Crystal record: CrAg4 (P-1)

CrAg4 was built from CrPt4 (I4/m) by replacing Pt by Ag.

Method
We optimised the atoms and lattice with plane-wave PBEsol in VASP, keeping the symmetry. We then ran r2SCAN (GPAW) and BEEF-vdW (VASP) on the result. For comparison we relaxed it with the machine-learned potential PET-OMat-S.

Computing times, on virtual CPUs of a shared Intel Xeon server
Method | k-points | One run
PBEsol (VASP) | 8×8×5 | not given
BEEF-vdW (VASP) | 8×8×5 | not given
r2SCAN (GPAW) | 8×8×5 | 27 min on 8 CPUs
PET-OMat-S | n/a | under 1 s on 1 CPU
PBEsol+DMFT (w2dynamics) | 10×8×8 | not given
One run is the wall time to compute the 10-atom cell from scratch, at fixed geometry with those k-points, plus any analysis of its bands, orbitals and charges, which differs between methods. DMFT's k-points and times are for primitive cells, which can have fewer atoms, and one run covers its bands and all the iterations of its loop.

The relaxed crystal lies within 0.1 Å of the higher symmetry I4/m. In a test of crystals so near a higher symmetry, about one in twenty had stopped over 1 meV per atom short of its minimum. BEEF-vdW is a GGA with nonlocal correlation for dispersion forces, fitted with surface chemistry in mind. The density of states is a broadened average over interpolated bands, and can be 20% or more from the value at the Fermi level itself. Bulk CrAg4 was computed with one antiparallel order, which can lower its symmetry. At its relaxed geometry under PBEsol, the parallel order ends about 20 meV per magnetic atom higher, and no other order was tried.

Properties
Property | Method and value
Formation energy (eV/atom) | PBEsol gives 0.246, PET-OMat-S gives 0.194
Volume per atom (Å³) | PBEsol gives 16.38, PET-OMat-S gives 17.46
Bulk modulus (GPa) | PET-OMat-S gives 79
Density of states within 0.4 eV of E_F (states/eV per atom) | PBEsol gives 0.45, r2SCAN gives 0.36, BEEF-vdW gives 0.40

It has no band gap in PBEsol, and the states at the Fermi level are mainly Cr d and Ag d. Dynamical mean-field theory (PBEsol+DMFT in w2dynamics; U = 4.5 eV and J = 0.7 eV on Cr d) describes the paramagnet at 600 K. Such results depend on U and J. The paramagnet is a bad metal, in which d electrons of Cr scatter too strongly to form quasiparticles, so it has no mass enhancement. It has unscreened d moments of up to 4.5 μB.

Stability
At 0 K, PET-OMat-S finds no imaginary vibration in a supercell of 80 atoms. In PBEsol it is unstable against its elements.

Structure
The crystal is triclinic (P-1). Its 10-atom cell in POSCAR format:
CrAg4
1.0
3.2075 -3.1866 -1.9941
-3.2042 -3.1937 2.0108
-3.2078 3.2074 -6.0161
Cr Ag
2 8
Direct
0 0 0
0.5 0 0.5
0.9978 0.3992 0.7999
0.5022 0.6008 0.7001
0.5002 0.1971 0.899
0.9997 0.8029 0.601
0.4978 0.3992 0.2999
0.0022 0.6008 0.2001
0.0003 0.1971 0.399
0.4998 0.8029 0.101